Computed properties of YFeGe (P4/nmm)

The starting structure is a calculated one from the Alexandria database (agm002212196).

PBEsol: plane-wave DFT (VASP), gave the structure
MACE-MPA-0: machine-learned potential, relaxed for itself
r2SCAN: meta-GGA DFT (GPAW), relaxed for itself
MS0: meta-GGA DFT (VASP), relaxed for itself

Computing times, on virtual CPUs of a shared Intel Xeon server
Method | k-points | One run
PBEsol (VASP) | 9×9×6 | not given
r2SCAN (GPAW) | 9×9×6 | 2.9 min on 6 CPUs
MS0 (VASP) | 9×9×6 | not given
MACE-MPA-0 | n/a | under 1 s on 1 CPU
PBEsol+DMFT (w2dynamics) | 10×10×6 | not given
One run is the wall time to compute the 6-atom cell from scratch, at fixed geometry with those k-points, plus any analysis of its bands, orbitals and charges, which differs between methods. DMFT's k-points and times are for primitive cells, which can have fewer atoms, and one run covers its bands and all the iterations of its loop.

The properties listed below are for a state with no moment on Fe. MS0 is the first meta-GGA “made simple”. The density of states is a broadened average over interpolated bands, and can be 20% or more from the value at the Fermi level itself. A review of the runs doubts the density of states and formation energy from r2SCAN (GPAW), MS0 (VASP) and HSE06 (VASP), as a missing or small moment may come from starting with too little spin, or none.

The crystal is tetragonal (P4/nmm). Its primitive cell in POSCAR format:
YFeGe
1.0
4.0604 0 0
0 4.0604 0
0 0 6.4473
Fe Ge Y
2 2 2
Direct
0 0 0
0.5 0.5 0
0.5 0 0.805
0 0.5 0.195
0.5 0 0.3104
0 0.5 0.6896

Formation energy (eV/atom): PBEsol gives −0.609, MACE-MPA-0 gives −0.525, r2SCAN gives −0.404, MS0 gives −0.537
Volume per atom (Å³): PBEsol gives 17.72, MACE-MPA-0 gives 18.40, r2SCAN gives 18.27, MS0 gives 18.16
Bulk modulus (GPa): MACE-MPA-0 gives 73
Density of states at E_F (states/eV per atom): PBEsol gives 1.03, r2SCAN gives 0.82, MS0 gives 0.74

It has no band gap in PBEsol, and the states at the Fermi level are mainly Fe d. The hybrid HSE06 in the program VASP has no result, as it failed a test of convergence. Dynamical mean-field theory (PBEsol+DMFT in w2dynamics; U = 6.6 eV and J = 0.82 eV on Fe d) describes the paramagnet at 600 K. Such results depend on U and J. The paramagnet is a Fermi liquid. It has a mass enhancement of 1.4 and no large unscreened d moment.

At 0 K, MACE-MPA-0 finds it unstable, with imaginary vibration in a supercell of 48 atoms (down to 49i cm⁻¹).